Na2Tl3Br5 (C2/m)

The starting structure is a calculated one from the Alexandria database (agm005592352).

Our DFT code relaxed the cell in r2SCAN, with our DFT code's soft PAW datasets, plane waves to 500 eV, Gaussian smearing of 0.02 eV. That geometry also served for G0W0@r2SCAN (VASP). A copy was also relaxed with PBEsol (our DFT code).

Computing times, on virtual CPUs of a shared AMD EPYC server
Method | k-points | One run
r2SCAN (our DFT code) | 6×6×6 | 2.1 min on 1 CPU
PBEsol (our DFT code) | 6×6×6 | 89 s on 1 CPU
LAK (VASP) | 6×6×6 | not given
HSE06 (our DFT code) | 3×3×3 | 34 s on 2 CPUs
HSE12s (our DFT code) | 3×3×3 | 36 s on 2 CPUs
G0W0@r2SCAN (VASP) | 3×3×3 | not given
evGW0@r2SCAN (VASP) | 2×2×2 | not given
One run is the wall time to compute the 10-atom cell from scratch, at fixed geometry with those k-points, plus any analysis of its bands, orbitals and charges, which differs between methods.

The G0W0@r2SCAN k-mesh misses a band edge, which was reached by a step of 0.14 eV along the r2SCAN bands. Spin-orbit coupling is left out of the properties listed below, though the crystal holds Tl. The formation energy's elemental references include the Br2 molecule.

Property | r2SCAN | G0W0@r2SCAN | PBEsol
Band gap (eV) | 2.93 | 4.16 | 2.41
Formation energy (eV/atom) | −1.380 | n/a | −1.191
Volume per atom (Å³) | 32.66 | n/a | 31.48
Mean static permittivity | 12.8 | n/a | 13.3
Bulk modulus (GPa) | n/a | n/a | 19
Harmonic-mean hole mass (m_e) | 1.04 | n/a | 0.98

In r2SCAN the gap is indirect; the valence edge is mainly Br p and Tl s; the conduction edge is mainly Tl p. The self-consistent evGW0@r2SCAN in the program VASP gives a band gap of 4.31 eV. GAM in the program VASP disagrees on the volume per atom, giving 36.12 Å³.

At 0 K, r2SCAN finds no imaginary vibration at the zone centre.

Monoclinic, C2/m (No. 12), with a = 14.805 Å, b = 4.490 Å, c = 11.413 Å, β = 120.6°
Na 4i (0.3990, 0, 0.5894)
Br 2c (0, 0, 1/2), 4i (0.1949, 0, 0.3286), 4i (0.4141, 0, 0.1319)
Tl 2a (0, 0, 0), 4i (0.7898, 0, 0.2044)